Relaxed structures from a DFT study of interstitial Au in ZrO2 (P21/c)

They can include metastable forms and reference structures, such as a clean host or a free molecule. Learned potentials proposed many of the starting structures, and made any amorphous part.

A periodic cell (AuO48Zr24, charge +3), relaxed in r2SCAN:
73
Lattice="6.0144 -5.2253 -5.2696 6.0144 5.2253 -5.2696 3.4302 0 10.5104" pbc="T T T"
O 8.488 0.886 -7.061
Zr 10.171 -0.227 -6.728
O 9.042 -1.768 -6.053
O 10.932 1.26 -5.347
O 6.267 -1.262 -5.204
O 11.42 -1.27 -5.151
O 6.191 3.952 -5.11
O 8.158 1.77 -4.495
O 8.074 -3.514 -4.398
Zr 9.926 -2.37 -4.152
Zr 9.945 2.718 -4.161
Zr 7.029 0.225 -3.822
Zr 12.121 0.191 -3.735
Zr 6.585 -5.036 -3.553
O 8.715 -0.883 -3.49
O 5.441 1.347 -2.819
O 5.212 -3.829 -2.663
O 10.521 1.315 -2.747
O 5.975 -1.398 -2.62
O 11.011 -1.362 -2.527
O 5.745 3.874 -2.462
O 7.617 -4.409 -1.821
O 7.677 0.831 -1.843
O 2.648 0.911 -1.766
O 12.837 0.866 -1.818
Zr 4.6 -0.195 -1.727
Zr 9.423 -0.232 -1.526
Zr 14.541 -0.221 -1.532
Zr 6.533 -2.845 -1.073
Zr 6.563 2.406 -1.111
O 3.111 -1.707 -0.881
O 8.275 3.485 -0.882
O 8.261 -1.78 -0.843
O 4.996 1.269 -0.17
O 10.068 1.27 -0.139
O 5.432 -1.283 0.047
Au 2.587 0.004 -0.006
O 10.562 -1.271 0.1
O 7.254 -3.483 0.826
O 7.266 1.766 0.802
O 12.373 1.772 0.797
Zr 8.991 -2.396 1.091
Zr 8.997 2.831 1.078
Zr 6.089 0.219 1.492
Zr 11.207 0.231 1.487
O 2.527 -0.908 1.754
O 7.795 -0.865 1.774
O 12.95 -0.838 1.806
O 7.84 4.362 1.803
O 9.704 -3.876 2.537
O 4.456 1.324 2.477
O 9.62 1.361 2.487
O 4.913 -1.351 2.692
O 10.108 -1.317 2.709
O 10.159 3.902 2.753
O 6.777 0.865 3.423
Zr 3.415 -0.179 3.735
Zr 8.511 -0.192 3.693
Zr 5.625 -2.832 4.138
Zr 10.688 -2.721 4.122
Zr 10.704 2.369 4.113
Zr 5.617 2.393 4.151
O 7.359 -1.739 4.406
O 7.349 3.46 4.428
O 4.04 1.255 5.142
O 9.21 1.268 5.11
O 9.186 -3.946 5.179
O 4.561 -1.255 5.357
O 6.345 1.732 6.107
Zr 8.084 -2.383 6.301
Zr 8.052 2.817 6.341
Zr 5.185 0.176 6.763
O 6.996 -0.825 7.055

A periodic cell (AuO48Zr24, charge +1), relaxed in r2SCAN:
73
Lattice="6.0144 -5.2253 -5.2696 6.0144 5.2253 -5.2696 3.4302 0 10.5104" pbc="T T T"
O 8.479 0.804 -7.086
Zr 10.214 -0.226 -6.778
Zr 7.332 -2.814 -6.388
Zr 7.358 2.388 -6.406
O 9.088 -1.783 -6.074
O 10.95 1.241 -5.386
O 6.252 -1.236 -5.217
O 6.242 3.953 -5.155
O 11.405 -1.272 -5.142
O 8.136 1.721 -4.525
O 7.881 -3.228 -4.305
Zr 9.899 2.757 -4.242
Zr 9.829 -2.26 -4.107
Zr 6.927 0.246 -3.798
Zr 6.708 -5.036 -3.667
Zr 12.104 0.219 -3.75
O 8.705 -0.744 -3.484
O 5.359 1.333 -2.791
O 10.527 1.366 -2.767
O 5.263 -3.876 -2.722
O 5.888 -1.38 -2.622
O 10.987 -1.293 -2.516
O 5.768 3.873 -2.496
O 7.666 -4.405 -1.856
O 2.552 0.862 -1.819
O 7.664 0.892 -1.843
O 12.836 0.87 -1.836
Zr 4.331 -0.291 -1.698
Zr 14.56 -0.231 -1.557
Zr 9.405 -0.181 -1.528
Zr 6.526 -2.838 -1.135
Zr 6.5 2.395 -1.109
O 3.164 -1.872 -0.97
O 8.266 -1.767 -0.885
O 8.201 3.497 -0.797
O 4.914 1.24 -0.161
O 10.063 1.28 -0.141
O 5.513 -1.328 0.037
O 10.558 -1.269 0.091
Au 3.221 0.268 0.685
O 7.27 -3.497 0.779
O 7.232 1.735 0.794
O 12.386 1.755 0.785
Zr 8.992 -2.406 1.073
Zr 8.977 2.821 1.095
Zr 6.093 0.193 1.522
Zr 11.219 0.211 1.485
O 7.811 -0.874 1.771
O 12.958 -0.857 1.768
O 7.801 4.341 1.804
O 2.423 -1.143 1.921
O 9.642 -3.888 2.503
O 9.632 1.339 2.482
O 4.519 1.428 2.536
O 10.131 -1.361 2.705
O 4.926 -1.322 2.71
O 10.135 3.881 2.717
O 6.809 0.853 3.432
Zr 8.557 -0.208 3.696
Zr 3.389 -0.244 3.767
Zr 5.635 -2.826 4.131
Zr 5.625 2.404 4.145
O 7.37 -1.758 4.38
O 7.363 3.467 4.409
O 9.177 -3.97 5.127
O 4.044 1.247 5.144
O 9.203 1.283 5.109
O 4.53 -1.276 5.358
O 6.357 1.747 6.063
Zr 8.124 -2.403 6.283
Zr 8.087 2.81 6.327
Zr 5.181 0.215 6.773
O 6.95 -0.857 6.972

A periodic cell (AuO48Zr24, charge -1), relaxed in r2SCAN:
73
Lattice="6.0144 -5.2253 -5.2696 6.0144 5.2253 -5.2696 3.4302 0 10.5104" pbc="T T T"
O 8.469 0.844 -7.057
Zr 10.24 -0.221 -6.805
Zr 7.36 -2.898 -6.387
Zr 7.32 2.425 -6.405
O 9.056 -1.78 -6.066
O 10.86 1.245 -5.35
O 11.458 -1.278 -5.221
O 6.159 -1.148 -5.202
O 6.212 4.009 -5.181
O 8.015 1.851 -4.46
Zr 9.983 -2.509 -4.31
Zr 9.813 2.84 -4.14
Zr 12.043 0.216 -3.757
Zr 6.892 0.336 -3.798
O 8.908 -0.543 -3.65
Au 7.59 -2.315 -3.401
O 5.342 1.385 -2.813
O 5.174 -3.936 -2.702
O 10.511 1.379 -2.73
O 10.993 -1.383 -2.581
O 5.795 3.885 -2.558
O 5.598 -1.283 -2.426
O 2.569 1.071 -2.129
O 7.663 0.842 -1.864
O 12.806 0.862 -1.839
O 7.564 -4.531 -1.666
Zr 9.417 -0.207 -1.583
Zr 14.546 -0.199 -1.568
Zr 4.086 -0.153 -1.499
Zr 6.529 2.409 -1.191
Zr 6.402 -2.853 -1.071
O 3.019 -1.722 -0.808
O 8.17 -1.698 -0.815
O 8.267 3.398 -0.833
O 5.038 1.274 -0.198
O 10.053 1.243 -0.141
O 10.542 -1.283 0.062
O 5.335 -1.283 0.155
O 2.494 1.045 0.294
O 7.197 -3.461 0.829
O 7.242 1.737 0.802
O 12.376 1.719 0.803
Zr 8.964 -2.395 1.064
Zr 8.953 2.822 1.087
Zr 6.079 0.182 1.491
Zr 11.183 0.199 1.504
Zr 0.949 0.271 1.544
O 7.785 -0.893 1.798
O 12.877 -0.916 1.806
O 7.776 4.364 1.765
O 2.583 -0.973 1.917
O 9.596 -3.9 2.467
O 4.481 1.29 2.458
O 9.613 1.338 2.476
O 10.104 -1.37 2.702
O 4.973 -1.345 2.745
O 10.101 3.897 2.707
O 6.806 0.866 3.395
Zr 3.365 -0.249 3.732
Zr 8.53 -0.218 3.699
Zr 5.625 2.383 4.093
Zr 5.623 -2.829 4.154
O 7.33 -1.739 4.434
O 7.331 3.51 4.385
O 9.203 -3.914 5.112
O 4.018 1.284 5.093
O 9.176 1.332 5.078
O 4.511 -1.281 5.341
O 6.4 1.71 5.928
Zr 8.092 2.866 6.309
Zr 8.083 -2.386 6.383
Zr 5.172 0.244 6.681
O 6.821 -0.904 7.054

A periodic cell (AuO48Zr24, charge -3), relaxed in r2SCAN:
73
Lattice="6.0144 -5.2253 -5.2696 6.0144 5.2253 -5.2696 3.4302 0 10.5104" pbc="T T T"
O 8.421 0.771 -7.01
Zr 10.263 -0.207 -6.775
Zr 7.319 2.391 -6.355
Zr 7.46 -2.916 -6.314
O 9.171 -1.797 -6.034
O 10.859 1.276 -5.311
O 6.209 -1.197 -5.21
O 11.576 -1.169 -5.25
O 6.143 3.892 -5.155
O 8.005 1.823 -4.386
Zr 10.17 -2.351 -4.211
Zr 4.704 -2.363 -4.068
Zr 9.806 2.823 -4.134
Zr 12.105 0.309 -3.757
Zr 6.897 0.21 -3.721
Au 7.706 -2.622 -3.516
O 8.869 -0.601 -3.549
O 5.395 1.387 -2.787
O 5.069 -3.909 -2.661
O 10.52 1.394 -2.705
O 11.068 -1.305 -2.563
O 5.795 3.88 -2.56
O 5.533 -1.177 -2.381
O 2.777 1.436 -2.376
O 7.663 0.817 -1.786
O 12.842 0.929 -1.834
O 7.501 -4.533 -1.649
Zr 9.423 -0.197 -1.552
Zr 14.573 -0.191 -1.521
Zr 3.883 -0.075 -1.474
Zr 6.511 2.392 -1.192
Zr 6.343 -2.765 -1.147
O 8.223 -1.741 -0.872
O 8.277 3.384 -0.874
O 3.091 -1.883 -0.837
O 2.079 0.476 -0.317
O 4.954 1.308 -0.162
O 10.053 1.263 -0.118
O 10.558 -1.27 0.07
O 5.328 -1.259 0.185
O 7.211 -3.399 0.821
O 7.215 1.776 0.79
O 12.353 1.754 0.843
Zr 8.976 -2.385 1.061
Zr 8.953 2.841 1.093
Zr 0.873 0.184 1.496
Zr 6.065 0.188 1.483
Zr 11.2 0.209 1.527
O 7.799 -0.87 1.761
O 12.885 -0.919 1.796
O 7.809 4.4 1.768
O 2.623 -0.885 1.86
O 9.631 -3.917 2.49
O 4.513 1.342 2.474
O 9.611 1.354 2.484
O 10.094 -1.38 2.696
O 10.107 3.89 2.745
O 4.97 -1.319 2.772
O 6.857 0.898 3.324
Zr 3.3 -0.202 3.715
Zr 8.556 -0.234 3.707
Zr 5.652 2.373 4.067
Zr 5.625 -2.794 4.191
O 7.305 3.537 4.393
O 7.307 -1.67 4.485
O 4.014 1.311 5.093
O 9.177 1.266 5.103
O 9.074 -3.927 5.159
O 4.48 -1.246 5.362
O 6.453 1.586 5.762
Zr 8.041 2.787 6.35
Zr 5.16 0.285 6.694
O 6.745 -0.888 7.133

A periodic cell (AuO48Zr24, charge -3, atomic moments summing to 1.5 μB), relaxed in r2SCAN:
73
Lattice="6.0144 -5.2253 -5.2696 6.0144 5.2253 -5.2696 3.4302 0 10.5104" pbc="T T T"
O 8.46 0.762 -7.112
Zr 10.227 -0.199 -6.766
Zr 7.372 2.369 -6.42
Zr 7.345 -2.856 -6.339
O 9.086 -1.76 -6.096
O 10.928 1.278 -5.369
O 6.23 -1.238 -5.231
O 6.234 3.867 -5.167
O 11.422 -1.21 -5.148
O 8.143 1.632 -4.612
O 7.866 -3.141 -4.32
Zr 9.861 -2.32 -4.186
Zr 9.764 2.881 -4.228
Zr 6.935 0.209 -3.824
Zr 12.072 0.251 -3.74
O 8.735 -0.771 -3.497
O 5.418 1.333 -2.866
O 8.22 3.533 -2.889
O 10.52 1.382 -2.757
O 5.224 -3.865 -2.705
O 5.902 -1.361 -2.617
O 11.003 -1.282 -2.519
O 5.669 3.868 -2.484
O 7.706 0.864 -1.866
O 2.589 0.954 -1.937
O 7.619 -4.398 -1.819
O 12.837 0.901 -1.813
Zr 4.337 -0.196 -1.609
Zr 9.416 -0.207 -1.555
Zr 14.558 -0.222 -1.521
Zr 6.7 2.498 -1.209
Zr 6.468 -2.825 -1.144
O 3.182 -1.943 -1.052
O 8.272 -1.784 -0.893
O 8.161 3.727 -0.51
O 5.167 1.391 -0.287
O 10.057 1.278 -0.15
O 5.569 -1.308 0.014
O 10.555 -1.276 0.083
Au 3.122 0.2 0.721
O 7.273 -3.514 0.786
O 7.348 1.725 0.777
O 12.369 1.76 0.805
Zr 8.977 -2.414 1.059
Zr 8.988 2.871 1.146
Zr 6.033 0.246 1.426
Zr 11.213 0.204 1.476
Zr 0.76 0.117 1.628
O 7.791 -0.888 1.743
O 12.918 -0.876 1.75
O 7.754 4.322 1.928
O 9.627 -3.908 2.499
O 9.647 1.336 2.484
O 4.571 1.481 2.549
O 10.111 -1.384 2.696
O 4.976 -1.312 2.711
O 10.149 3.904 2.73
O 6.836 0.884 3.387
Zr 3.331 -0.255 3.635
Zr 8.531 -0.229 3.664
Zr 5.607 -2.805 4.129
Zr 5.629 2.394 4.127
O 7.359 -1.752 4.391
O 7.339 3.497 4.438
O 9.127 -3.97 5.148
O 4.05 1.248 5.132
O 9.183 1.252 5.067
O 4.576 -1.292 5.355
O 6.382 1.723 6.01
Zr 8.127 -2.398 6.325
Zr 8.097 2.807 6.332
Zr 5.201 0.224 6.747
O 6.963 -0.841 6.981

A periodic cell (AuO48Zr24, charge -2, atomic moments summing to 0.8 μB), relaxed in r2SCAN:
73
Lattice="6.0144 -5.2253 -5.2696 6.0144 5.2253 -5.2696 3.4302 0 10.5104" pbc="T T T"
O 8.471 0.84 -7.06
Zr 10.262 -0.214 -6.811
Zr 7.321 2.415 -6.403
Zr 7.395 -2.879 -6.344
O 9.108 -1.786 -6.142
O 10.864 1.248 -5.349
O 11.482 -1.265 -5.236
O 6.14 -1.136 -5.199
O 6.216 4.003 -5.189
O 8.01 1.84 -4.458
Zr 9.955 -2.511 -4.323
Zr 9.816 2.83 -4.14
Zr 12.044 0.211 -3.764
Zr 6.892 0.311 -3.785
O 8.893 -0.532 -3.631
Au 7.592 -2.376 -3.409
O 5.34 1.392 -2.818
O 5.175 -3.924 -2.71
O 10.513 1.38 -2.729
O 10.992 -1.37 -2.57
O 5.806 3.887 -2.576
O 5.588 -1.251 -2.435
O 2.566 1.071 -2.139
O 7.657 0.843 -1.854
O 12.802 0.855 -1.831
O 7.566 -4.543 -1.658
Zr 9.41 -0.213 -1.59
Zr 14.554 -0.19 -1.565
Zr 4.067 -0.146 -1.493
Zr 6.521 2.414 -1.186
Zr 6.412 -2.823 -1.076
O 3.025 -1.745 -0.817
O 8.176 -1.681 -0.775
O 8.272 3.388 -0.833
O 5.044 1.265 -0.21
O 10.055 1.24 -0.141
O 10.549 -1.284 0.071
O 5.325 -1.273 0.161
O 2.513 0.96 0.262
O 7.195 -3.456 0.846
O 7.251 1.739 0.802
O 12.367 1.732 0.807
Zr 8.957 -2.386 1.084
Zr 8.952 2.822 1.082
Zr 6.056 0.206 1.494
Zr 11.187 0.199 1.504
Zr 0.96 0.258 1.542
O 7.777 -0.877 1.803
O 12.894 -0.894 1.773
O 7.788 4.373 1.761
O 2.581 -0.997 1.927
O 9.586 -3.9 2.48
O 4.448 1.268 2.485
O 9.612 1.339 2.476
O 4.975 -1.355 2.745
O 10.1 -1.361 2.709
O 10.107 3.896 2.708
O 6.798 0.875 3.395
Zr 3.367 -0.246 3.734
Zr 8.524 -0.214 3.701
Zr 5.613 2.391 4.093
Zr 5.622 -2.832 4.151
O 7.327 -1.741 4.425
O 7.336 3.504 4.372
O 9.19 -3.914 5.122
O 4.013 1.289 5.108
O 9.173 1.334 5.075
O 4.515 -1.275 5.34
O 6.396 1.716 5.924
Zr 8.093 2.865 6.303
Zr 8.086 -2.382 6.387
Zr 5.163 0.252 6.689
O 6.812 -0.901 7.046

A periodic cell (AuO48Zr24, atomic moments summing to 0.8 μB), relaxed in r2SCAN:
73
Lattice="6.0144 -5.2253 -5.2696 6.0144 5.2253 -5.2696 3.4302 0 10.5104" pbc="T T T"
O 8.477 0.79 -7.094
Zr 10.21 -0.223 -6.764
Zr 7.318 -2.818 -6.38
Zr 7.359 2.376 -6.405
O 9.084 -1.792 -6.079
O 10.946 1.254 -5.39
O 6.244 -1.239 -5.216
O 11.405 -1.254 -5.145
O 6.235 3.928 -5.146
O 8.137 1.695 -4.548
O 7.844 -3.195 -4.281
Zr 9.86 2.818 -4.246
Zr 9.84 -2.295 -4.137
Zr 6.934 0.234 -3.801
Zr 12.091 0.233 -3.755
Zr 6.711 -5.078 -3.642
O 8.715 -0.765 -3.492
O 8.376 3.948 -3.2
O 5.375 1.333 -2.81
O 10.527 1.38 -2.774
O 5.258 -3.879 -2.721
O 5.882 -1.369 -2.605
O 10.993 -1.305 -2.526
O 5.734 3.872 -2.486
O 2.553 0.91 -1.876
O 7.699 0.901 -1.864
O 7.661 -4.404 -1.849
O 12.831 0.875 -1.83
Zr 4.323 -0.245 -1.648
Zr 9.419 -0.188 -1.544
Zr 14.551 -0.23 -1.55
Zr 6.511 -2.833 -1.142
Zr 6.555 2.412 -1.129
O 3.16 -1.894 -0.99
O 8.267 -1.763 -0.888
O 8.208 3.545 -0.707
O 5.08 1.282 -0.194
O 10.071 1.278 -0.145
O 5.529 -1.327 0.034
O 10.561 -1.273 0.085
Au 3.114 0.293 0.658
O 7.271 -3.497 0.776
O 7.291 1.73 0.81
O 12.389 1.754 0.791
Zr 8.987 -2.405 1.065
Zr 8.987 2.836 1.117
Zr 6.079 0.205 1.482
Zr 11.219 0.209 1.479
O 7.807 -0.877 1.763
O 12.948 -0.868 1.763
O 7.794 4.351 1.826
O 9.629 -3.89 2.5
O 9.643 1.336 2.487
O 4.52 1.416 2.524
O 10.125 -1.366 2.705
O 4.94 -1.311 2.706
O 10.138 3.889 2.729
O 6.809 0.858 3.417
Zr 3.386 -0.258 3.744
Zr 8.545 -0.211 3.686
Zr 5.63 -2.821 4.127
Zr 5.625 2.395 4.132
O 7.37 -1.757 4.388
O 7.359 3.466 4.406
O 9.174 -3.983 5.133
O 4.042 1.251 5.136
O 9.194 1.27 5.101
O 4.555 -1.276 5.354
O 6.365 1.734 6.036
Zr 8.121 -2.393 6.305
Zr 8.083 2.799 6.327
Zr 5.185 0.22 6.764
O 6.952 -0.852 6.991

A periodic cell (AuO48Zr24, charge +2, atomic moments summing to 0.9 μB), relaxed in r2SCAN:
73
Lattice="6.0144 -5.2253 -5.2696 6.0144 5.2253 -5.2696 3.4302 0 10.5104" pbc="T T T"
O 8.481 0.846 -7.064
Zr 10.185 -0.229 -6.73
Zr 7.281 -2.753 -6.38
Zr 7.314 2.376 -6.402
O 9.049 -1.766 -6.052
O 10.933 1.255 -5.346
O 6.267 -1.257 -5.205
O 11.414 -1.272 -5.144
O 6.197 3.949 -5.11
O 8.151 1.765 -4.497
O 8.017 -3.421 -4.34
Zr 9.92 2.752 -4.171
Zr 9.887 -2.377 -4.148
Zr 7.015 0.227 -3.82
Zr 12.106 0.196 -3.735
Zr 6.64 -5.034 -3.548
O 8.72 -0.846 -3.487
O 5.436 1.348 -2.822
O 10.517 1.332 -2.75
O 5.227 -3.839 -2.667
O 5.959 -1.39 -2.615
O 11 -1.359 -2.528
O 5.75 3.875 -2.46
O 2.66 0.974 -1.881
O 7.619 -4.404 -1.786
O 7.678 0.846 -1.838
O 12.827 0.856 -1.812
Zr 4.546 -0.195 -1.733
Zr 9.419 -0.222 -1.528
Zr 14.547 -0.221 -1.532
Zr 6.518 -2.836 -1.073
Zr 6.551 2.405 -1.103
O 3.168 -1.804 -0.939
O 8.254 -1.772 -0.844
O 8.257 3.488 -0.829
O 4.988 1.274 -0.171
O 10.069 1.271 -0.137
Au 2.586 0.002 -0.006
O 5.436 -1.273 0.054
O 10.561 -1.272 0.097
O 7.244 -3.472 0.835
O 7.263 1.763 0.813
O 12.378 1.768 0.802
Zr 8.987 -2.396 1.091
Zr 8.998 2.835 1.09
Zr 6.084 0.219 1.491
Zr 11.212 0.221 1.487
O 7.804 -0.856 1.771
O 12.951 -0.85 1.799
O 7.832 4.365 1.807
O 2.513 -0.974 1.868
O 9.679 -3.881 2.533
O 4.454 1.32 2.48
O 9.631 1.358 2.488
O 4.937 -1.346 2.696
O 10.114 -1.333 2.711
O 10.162 3.904 2.75
O 6.785 0.86 3.422
Zr 3.409 -0.207 3.74
Zr 8.525 -0.197 3.695
Zr 5.628 -2.831 4.138
Zr 5.618 2.389 4.139
O 7.371 -1.754 4.394
O 7.353 3.462 4.416
O 4.039 1.26 5.144
O 9.217 1.27 5.103
O 9.181 -3.955 5.174
O 4.562 -1.261 5.355
O 6.36 1.734 6.057
Zr 8.099 -2.391 6.301
Zr 8.065 2.818 6.333
Zr 5.193 0.205 6.759
O 6.996 -0.826 7.017

A periodic cell (AuO48Zr24, charge -2, atomic moments summing to 0.8 μB), relaxed in r2SCAN:
73
Lattice="6.0144 -5.2253 -5.2696 6.0144 5.2253 -5.2696 3.4302 0 10.5104" pbc="T T T"
O 8.439 0.789 -7.023
Zr 10.254 -0.208 -6.792
Zr 7.321 2.401 -6.367
Zr 7.436 -2.929 -6.323
O 9.141 -1.781 -6.015
O 10.864 1.27 -5.324
O 6.187 -1.195 -5.186
O 11.555 -1.182 -5.244
O 6.143 3.903 -5.157
O 8.01 1.834 -4.395
Zr 10.15 -2.339 -4.219
Zr 4.668 -2.368 -4.088
Zr 9.817 2.828 -4.14
Zr 12.105 0.303 -3.753
Zr 6.897 0.245 -3.745
O 8.862 -0.601 -3.552
Au 7.691 -2.605 -3.508
O 5.394 1.375 -2.794
O 5.135 -3.911 -2.685
O 10.516 1.394 -2.713
O 11.061 -1.305 -2.571
O 5.786 3.873 -2.561
O 5.595 -1.22 -2.428
O 2.769 1.411 -2.359
O 7.664 0.821 -1.799
O 12.837 0.927 -1.835
O 7.513 -4.549 -1.638
Zr 9.424 -0.193 -1.55
Zr 14.559 -0.195 -1.526
Zr 3.911 -0.081 -1.476
Zr 6.517 2.388 -1.19
Zr 6.368 -2.785 -1.119
O 8.218 -1.737 -0.87
O 8.279 3.378 -0.866
O 3.09 -1.864 -0.839
O 2.135 0.521 -0.247
O 4.953 1.318 -0.163
O 10.05 1.262 -0.117
O 10.554 -1.271 0.07
O 5.334 -1.259 0.167
O 7.211 -3.399 0.827
O 7.209 1.777 0.793
O 12.35 1.753 0.838
Zr 8.978 -2.38 1.066
Zr 8.95 2.836 1.098
Zr 0.885 0.152 1.5
Zr 6.06 0.193 1.484
Zr 11.19 0.205 1.525
O 7.793 -0.869 1.764
O 12.879 -0.922 1.802
O 7.808 4.401 1.768
O 2.622 -0.894 1.875
O 9.637 -3.912 2.5
O 4.489 1.347 2.471
O 9.613 1.355 2.486
O 10.09 -1.372 2.702
O 10.111 3.899 2.749
O 4.967 -1.317 2.764
O 6.846 0.899 3.324
Zr 3.312 -0.216 3.738
Zr 8.545 -0.23 3.705
Zr 5.64 2.373 4.069
Zr 5.615 -2.797 4.182
O 7.301 3.534 4.396
O 7.297 -1.671 4.483
O 4.013 1.306 5.102
O 9.184 1.273 5.099
O 9.088 -3.926 5.154
O 4.485 -1.252 5.365
O 6.452 1.586 5.768
Zr 8.034 2.789 6.343
Zr 5.159 0.283 6.694
O 6.761 -0.891 7.135

A periodic cell (AuO48Zr24, charge -3), relaxed in r2SCAN:
73
Lattice="6.0144 -5.2253 -5.2696 6.0144 5.2253 -5.2696 3.4302 0 10.5104" pbc="T T T"
O 8.55 0.833 -7.148
Zr 10.272 -0.294 -6.906
Zr 7.408 2.392 -6.433
Zr 7.356 -2.817 -6.264
O 8.967 -1.568 -5.847
O 10.957 1.207 -5.388
O 11.435 -1.311 -5.197
O 6.354 3.948 -5.215
O 6.195 -1.279 -5.073
O 8.153 1.708 -4.463
O 8.106 -3.479 -4.369
Zr 9.847 2.802 -4.171
Zr 4.688 -2.399 -4.101
Zr 9.849 -2.374 -4.131
Zr 12.075 0.192 -3.757
Zr 6.938 0.202 -3.744
O 8.622 -0.919 -3.361
O 5.369 1.226 -2.751
O 10.506 1.334 -2.774
O 5.383 -3.858 -2.702
O 10.995 -1.351 -2.555
O 5.942 3.868 -2.572
O 5.859 -1.373 -2.487
O 7.705 0.914 -1.857
O 7.687 -4.37 -1.805
O 12.798 0.839 -1.796
Zr 9.396 -0.209 -1.551
O 2.42 0.639 -1.572
Zr 4.254 -0.257 -1.495
Zr 14.596 -0.211 -1.544
Zr 6.487 2.392 -1.155
Zr 6.505 -2.858 -1.084
O 8.226 3.512 -0.863
O 3.161 -1.876 -0.828
O 8.194 -1.728 -0.791
O 10.063 1.352 -0.173
O 4.892 1.291 -0.135
O 10.45 -1.109 0.007
O 5.396 -1.276 0.105
O 7.287 1.711 0.68
O 7.247 -3.496 0.843
O 12.326 1.858 0.798
Zr 9.006 -2.382 1.131
Zr 8.986 2.872 1.051
Zr 11.208 0.311 1.448
O 13.243 -0.5 1.533
Zr 0.899 0.193 1.526
Zr 6.058 0.256 1.459
O 2.678 -0.871 1.775
O 7.709 -0.902 1.811
O 7.779 4.34 1.791
Au 11.924 -2.335 1.919
O 9.655 1.389 2.442
O 4.462 1.314 2.514
O 9.525 -3.923 2.562
O 4.99 -1.339 2.733
O 10.132 3.88 2.689
O 9.936 -1.259 2.815
O 6.885 1.059 3.145
Zr 3.422 -0.193 3.723
Zr 8.396 -0.154 3.764
Zr 5.636 -2.811 4.125
Zr 5.698 2.367 4.236
O 7.347 -1.741 4.448
O 7.427 3.429 4.366
O 9.36 1.259 5.06
O 9.176 -3.973 5.192
O 4.04 1.297 5.151
O 4.531 -1.214 5.349
O 6.824 0.975 5.544
Zr 8.201 2.718 6.23
Zr 5.276 0.276 6.823
O 6.902 -0.979 7.194

A periodic cell (AuO48Zr24, charge -3), relaxed in r2SCAN:
73
Lattice="6.0144 -5.2253 -5.2696 6.0144 5.2253 -5.2696 3.4302 0 10.5104" pbc="T T T"
O 8.568 0.889 -7.129
Zr 10.393 -0.188 -6.823
Zr 7.389 -2.869 -6.407
Zr 7.35 2.383 -6.367
O 9.187 -1.919 -6.257
O 11.218 1.423 -5.584
O 11.636 -1.314 -5.26
O 6.235 3.973 -5.231
O 6.253 -1.345 -5.142
O 8.153 -3.626 -4.607
Au 9.124 0.142 -4.48
O 7.897 2.053 -4.368
Zr 9.764 -2.383 -4.197
Zr 12.058 0.243 -3.873
Zr 6.703 0.114 -3.648
O 5.421 -3.905 -2.877
O 8.217 -1.803 -2.807
O 10.565 1.445 -2.752
O 5.197 1.369 -2.691
O 10.973 -1.326 -2.552
O 5.906 3.861 -2.615
O 5.668 -1.367 -2.478
O 7.71 -4.406 -1.864
O 2.457 0.773 -1.853
O 12.85 0.873 -1.898
O 7.599 0.79 -1.85
Zr 9.338 -0.271 -1.614
Zr 14.55 -0.231 -1.612
Zr 4.222 -0.197 -1.49
Zr 6.766 -2.716 -1.234
Zr 6.474 2.388 -1.151
O 3.076 -1.764 -0.856
O 8.295 3.408 -0.904
O 8.156 -1.453 -0.454
O 10.074 1.222 -0.152
O 4.921 1.282 -0.091
O 10.607 -1.317 0.105
O 5.41 -1.203 0.116
O 7.381 -3.522 0.758
O 7.295 1.679 0.775
O 12.383 1.711 0.769
Zr 3.861 -2.345 1.046
Zr 8.984 2.798 1.052
Zr 9.002 -2.367 1.163
Zr 0.925 0.183 1.451
Zr 6.075 0.231 1.526
Zr 11.222 0.198 1.498
O 12.986 -0.85 1.744
O 7.796 4.313 1.743
O 2.733 -0.801 1.76
O 7.754 -0.935 1.959
O 9.651 -3.905 2.485
O 4.529 1.348 2.517
O 9.635 1.311 2.492
O 5.001 -1.316 2.744
O 10.152 -1.335 2.746
O 10.119 3.845 2.69
O 6.841 0.893 3.462
Zr 3.416 -0.235 3.705
Zr 8.54 -0.246 3.763
Zr 5.626 -2.857 4.116
Zr 5.617 2.406 4.129
O 7.348 -1.767 4.446
O 7.363 3.473 4.398
O 9.193 -3.979 5.065
O 9.177 1.23 5.146
O 4.054 1.264 5.113
O 4.553 -1.291 5.347
O 6.375 1.744 6.064
Zr 8.089 -2.44 6.344
Zr 8.123 2.841 6.331
Zr 5.208 0.198 6.739
O 6.916 -0.878 7.013
